Relaxed structures: La2H5

The amount of F in La2H5 was varied, by putting it in place of one H atom (14-fold site) in cells of 28 and 14 atoms. In each cell the atoms and the lattice relaxed.

F substituting for H (14-fold site) in La2H5 (I41/amd), 5% F, relaxed in PBEsol (Quantum ESPRESSO):
{"group": "C222", "cell": {"a": 7.792, "b": 11.255, "c": 7.798}, "sites": [["F", "2a", 0, 0, 0], ["H", "2c", 0, 0.5, 0.5], ["H", "4k", 0.25, 0.25, 0.7485], ["H", "8l", 0.0086, 0.3757, 0.2387], ["H", "8l", 0.0096, 0.1272, 0.2661], ["H", "8l", 0.2327, 0.3725, 0.0092], ["H", "8l", 0.24, 0.1236, 0.4913], ["La", "4g", 0, 0.2437, 0], ["La", "4h", 0, 0.2557, 0.5], ["La", "8l", 0.2497, 0.0043, 0.7507]]}

F substituting for H (14-fold site) in La2H5 (I41/amd), 10% F, relaxed in PBEsol (Quantum ESPRESSO):
{"group": "I-4m2", "cell": {"a": 5.51, "c": 11.279}, "sites": [["F", "2a", 0, 0, 0], ["H", "2d", 0, 0.5, 0.75], ["H", "16j", 0.2229, 0.2392, 0.3741], ["La", "4e", 0, 0, 0.2424], ["La", "4f", 0, 0.5, 0.5038]]}
